Relaxed structures: CuCl2

Sheets with different numbers of (001) layers were taken from layered CuCl2, stacked as in the bulk. Each sheet stands free in vacuum, and its atoms and in-plane lattice relaxed.

CuCl2 (C2/m), spin-polarized, relaxed in r2SCAN+D3(BJ):
{"group": "C2/m", "cell": {"a": 6.778, "b": 3.3, "c": 6.525, "beta": 118.6}, "sites": [["Cl", "4i", 0.2257, 0.5, 0.2366], ["Cu", "2a", 0, 0, 0]]}

CuCl2 (C2/m), spin-polarized, relaxed in PBE+D3(BJ):
{"group": "C2/m", "cell": {"a": 6.869, "b": 3.316, "c": 6.572, "beta": 119.42}, "sites": [["Cl", "4i", 0.2247, 0.5, 0.2386], ["Cu", "2a", 0, 0, 0]]}

A sheet of CuCl2 (C2/m), 1 layer, spin-polarized, relaxed in r2SCAN+D3(BJ):
3
Lattice="3.2988 0 0 -1.6494 3.3995 0 0 0 15.7314" pbc="T T F"
Cl 1.649 0.781 6.502
Cu 0 0 7.866
Cl 0 2.619 9.229

A sheet of CuCl2 (C2/m), 1 layer, spin-polarized, relaxed in PBE+D3(BJ):
3
Lattice="3.3135 0 0 -1.6567 3.4456 0 0 0 15.7314" pbc="T T F"
Cl 1.657 0.758 6.488
Cu 0 0 7.866
Cl 0 2.688 9.243

A sheet of CuCl2 (C2/m), 2 layers, spin-polarized, relaxed in r2SCAN+D3(BJ):
6
Lattice="3.2993 0 0 -1.6497 3.3934 0 0 0 21.4555" pbc="T T F"
Cl 1.65 0.777 6.483
Cu 1.65 3.389 7.846
Cl 0 2.604 9.205
Cl 0 0.586 12.251
Cu 0 3.194 13.609
Cl 1.65 2.413 14.973

A sheet of CuCl2 (C2/m), 2 layers, spin-polarized, relaxed in PBE+D3(BJ):
6
Lattice="3.3141 0 0 -1.6571 3.443 0 0 0 21.4555" pbc="T T F"
Cl 1.657 0.737 6.477
Cu 1.657 3.419 7.853
Cl 0 2.654 9.223
Cl 0 0.582 12.233
Cu 0 3.261 13.602
Cl 1.657 2.499 14.979

A sheet of CuCl2 (C2/m), 3 layers, spin-polarized, relaxed in r2SCAN+D3(BJ):
9
Lattice="3.2997 0 0 -1.6499 3.3915 0 0 0 27.1797" pbc="T T F"
Cl 1.65 0.78 6.475
Cu 1.65 3.389 7.838
Cl 0 2.605 9.197
Cl 0 0.583 12.232
Cu 0 3.188 13.59
Cl 1.65 2.401 14.947
Cl 1.65 0.38 17.983
Cu 1.65 2.987 19.341
Cl 0 2.204 20.704

A sheet of CuCl2 (C2/m), 3 layers, spin-polarized, relaxed in PBE+D3(BJ):
9
Lattice="3.3149 0 0 -1.6575 3.4465 0 0 0 27.1797" pbc="T T F"
Cl 1.657 0.729 6.5
Cu 1.657 3.413 7.875
Cl 0 2.645 9.243
Cl 0 0.568 12.226
Cu 0 3.24 13.59
Cl 1.657 2.465 14.954
Cl 1.657 0.387 17.937
Cu 1.657 3.067 19.304
Cl 0 2.304 20.68

A sheet of CuCl2 (C2/m), 4 layers, spin-polarized, relaxed in r2SCAN+D3(BJ):
12
Lattice="3.2989 0 0 -1.6494 3.3918 0 0 0 32.9039" pbc="T T F"
Cl 1.649 0.803 6.465
Cu 0 0.022 7.828
Cl 0 2.627 9.186
Cl 0 0.585 12.222
Cu 0 3.188 13.579
Cl 1.649 2.4 14.936
Cl 1.649 0.381 17.968
Cu 1.649 2.984 19.325
Cl 0 2.196 20.682
Cl 0 0.154 23.718
Cu 0 2.759 25.076
Cl 1.649 1.978 26.439

A sheet of CuCl2 (C2/m), 4 layers, spin-polarized, relaxed in PBE+D3(BJ):
12
Lattice="3.3151 0 0 -1.6575 3.4467 0 0 0 32.9039" pbc="T T F"
Cl 1.658 0.73 6.519
Cu 1.658 3.414 7.895
Cl 0 2.646 9.262
Cl 0 0.561 12.243
Cu 0 3.232 13.606
Cl 1.658 2.455 14.969
Cl 1.658 0.371 17.935
Cu 1.658 3.041 19.298
Cl 0 2.265 20.661
Cl 0 0.18 23.642
Cu 0 2.859 25.009
Cl 1.658 2.097 26.384
